Na3PAs2I2 (Fmm2)

Na3PAs2I2 was modelled from Na3PAs2Br2 (Fmm2; itself made from Na3PSe4 by substitution) by replacing Br by I.

Structure relaxed by PBEsol in the program GPAW. Also run on that structure: the hybrid HSE06 (VASP) and r2SCAN+rVV10 (VASP). Relaxed separately: the machine-learned potential PET-OMAD-S.

Computing times, on virtual CPUs of a shared server
Method | k-points | One run
PBEsol (GPAW) | 5×5×5 | 1.9 min on 2 CPUs
r2SCAN+rVV10 (VASP) | 5×5×5 | not given
HSE06 (VASP) | 3×3×3 | not given
PET-OMAD-S | n/a | under 1 s on 1 CPU
One run is the wall time to compute the 8-atom cell from scratch, at fixed geometry with those k-points, plus any analysis of its bands, orbitals and charges, which differs between methods.

The HSE06 k-mesh misses a band edge, which was reached by a step of 0.27 eV along the PBEsol bands. Spin-orbit coupling is left out of the properties listed below, though the crystal holds I. The formation energy's elemental references include the I2 molecule and orthorhombic P.

The crystal is orthorhombic (Fmm2). Its primitive cell in fractional coordinates:
a, b, c = 7.961, 6.324, 7.674 Å; α, β, γ = 68.54°, 47.68°, 63.78°
Na 0.3881 0.3881 0.6119
Na 0.6531 0.6531 0.8469
Na 0.1531 0.1531 0.3469
P 0.7001 0.7001 0.2999
As 0.4084 0.8926 0.5916
As 0.8926 0.4084 0.1074
I 0.6468 0.1578 0.8422
I 0.1578 0.6468 0.3532

At 0 K, PET-OMAD-S finds no imaginary vibration in a supercell of 64 atoms.

Property | Method and value
Band gap (eV) | PBEsol gives 1.09, HSE06 gives 1.72, r2SCAN+rVV10 gives 1.28
Formation energy (eV/atom) | PBEsol gives −0.509, PET-OMAD-S gives −0.469
Volume per atom (Å³) | PBEsol gives 31.86, PET-OMAD-S gives 32.15
Bulk modulus (GPa) | PET-OMAD-S gives 11
Harmonic-mean hole mass (m_e) | r2SCAN+rVV10 gives 0.87

In PBEsol the gap is nearly direct; the valence edge is mainly As p; the conduction edge is mainly As p and P p.